Relaxed structures: Zr2Ti2CN3

One point defect at a time was put into Zr2Ti2CN3: N vacancy (next to 6 Ti); N vacancy (next to 3 Ti and 3 Zr). The perfect cell has 32 atoms. Its lattice was held, and the atoms relaxed.

Zr2Ti2CN3 (R3m), relaxed in r2SCAN (VASP):
{"group": "R3m", "cell": {"a": 3.15, "c": 30.782}, "sites": [["C", "3a", 0, 0, 0.5055], ["N", "3a", 0, 0, 0.2515], ["N", "3a", 0, 0, 0.7487], ["N", "3a", 0, 0, 0.9946], ["Ti", "3a", 0, 0, 0.6227], ["Ti", "3a", 0, 0, 0.8775], ["Zr", "3a", 0, 0, 0.1281], ["Zr", "3a", 0, 0, 0.3715]]}

Zr2Ti2CN3 (R3m), relaxed in PBEsol (Quantum ESPRESSO):
{"group": "R3m", "cell": {"a": 3.124, "c": 30.521}, "sites": [["C", "3a", 0, 0, 0.4943], ["N", "3a", 0, 0, 0.0057], ["N", "3a", 0, 0, 0.2511], ["N", "3a", 0, 0, 0.7487], ["Ti", "3a", 0, 0, 0.1222], ["Ti", "3a", 0, 0, 0.3773], ["Zr", "3a", 0, 0, 0.6286], ["Zr", "3a", 0, 0, 0.8721]]}

A neutral N vacancy (next to 6 Ti) in Zr2Ti2CN3 (R3m), 32-atom cell, relaxed in r2SCAN (VASP):
{"group": "R3m", "cell": {"a": 6.301, "c": 30.782}, "sites": [["C", "3a", 0, 0, 0.4943], ["C", "9b", 0.001, 0.5005, 0.494], ["N", "3a", 0, 0, 0.0054], ["N", "3a", 0, 0, 0.2517], ["N", "9b", 0.0003, 0.5002, 0.2515], ["N", "9b", 0.1672, 0.3344, 0.082], ["N", "9b", 0.1679, 0.3359, 0.3389], ["Ti", "3a", 0, 0, 0.1229], ["Ti", "3a", 0, 0, 0.3776], ["Ti", "9b", 0.0151, 0.5075, 0.1232], ["Ti", "9b", 0.1749, 0.3499, 0.7094], ["Zr", "3a", 0, 0, 0.6293], ["Zr", "3a", 0, 0, 0.8705], ["Zr", "9b", 0.0002, 0.5001, 0.6287], ["Zr", "9b", 0.0009, 0.5005, 0.8722]]}

A neutral N vacancy (next to 6 Ti) in Zr2Ti2CN3 (R3m), 32-atom cell, relaxed in PBEsol (Quantum ESPRESSO):
{"group": "R3m", "cell": {"a": 6.248, "c": 30.521}, "sites": [["C", "3a", 0, 0, 0.5058], ["C", "9b", 0.1673, 0.3346, 0.8395], ["N", "3a", 0, 0, 0.7485], ["N", "3a", 0, 0, 0.9944], ["N", "9b", 0.001, 0.5005, 0.2511], ["N", "9b", 0.0028, 0.5014, 0.994], ["N", "9b", 0.1668, 0.3336, 0.082], ["Ti", "3a", 0, 0, 0.6224], ["Ti", "3a", 0, 0, 0.8775], ["Ti", "9b", 0.0175, 0.5087, 0.624], ["Ti", "9b", 0.1744, 0.3488, 0.2103], ["Zr", "3a", 0, 0, 0.1293], ["Zr", "3a", 0, 0, 0.3707], ["Zr", "9b", 0.1667, 0.3334, 0.7047], ["Zr", "9b", 0.1672, 0.3343, 0.461]]}

A neutral N vacancy (next to 3 Ti and 3 Zr) in Zr2Ti2CN3 (R3m), 32-atom cell, relaxed in r2SCAN (VASP):
{"group": "R3m", "cell": {"a": 6.301, "c": 30.782}, "sites": [["C", "3a", 0, 0, 0.4944], ["C", "9b", 0.1667, 0.3334, 0.8279], ["N", "3a", 0, 0, 0.2512], ["N", "3a", 0, 0, 0.7484], ["N", "9b", 0.0003, 0.5001, 0.0056], ["N", "9b", 0.0013, 0.5007, 0.2508], ["N", "9b", 0.003, 0.5015, 0.7481], ["Ti", "3a", 0, 0, 0.1218], ["Ti", "3a", 0, 0, 0.3772], ["Ti", "9b", 0.0024, 0.5012, 0.1224], ["Ti", "9b", 0.0159, 0.5079, 0.3788], ["Zr", "3a", 0, 0, 0.6287], ["Zr", "3a", 0, 0, 0.8717], ["Zr", "9b", 0.1668, 0.3337, 0.2054], ["Zr", "9b", 0.1682, 0.3364, 0.9613]]}

A neutral N vacancy (next to 3 Ti and 3 Zr) in Zr2Ti2CN3 (R3m), 32-atom cell, relaxed in PBEsol (Quantum ESPRESSO):
{"group": "R3m", "cell": {"a": 6.248, "c": 30.521}, "sites": [["C", "3a", 0, 0, 0.5058], ["C", "9b", 0.0001, 0.5001, 0.5057], ["N", "3a", 0, 0, 0.2512], ["N", "3a", 0, 0, 0.7488], ["N", "9b", 0.0001, 0.5, 0.9942], ["N", "9b", 0.1668, 0.3336, 0.0825], ["N", "9b", 0.1681, 0.3362, 0.5851], ["Ti", "3a", 0, 0, 0.6228], ["Ti", "3a", 0, 0, 0.8785], ["Ti", "9b", 0.1678, 0.3357, 0.2112], ["Ti", "9b", 0.1751, 0.3501, 0.9544], ["Zr", "3a", 0, 0, 0.1282], ["Zr", "3a", 0, 0, 0.3712], ["Zr", "9b", 0.0003, 0.5002, 0.1278], ["Zr", "9b", 0.0048, 0.5024, 0.3722]]}
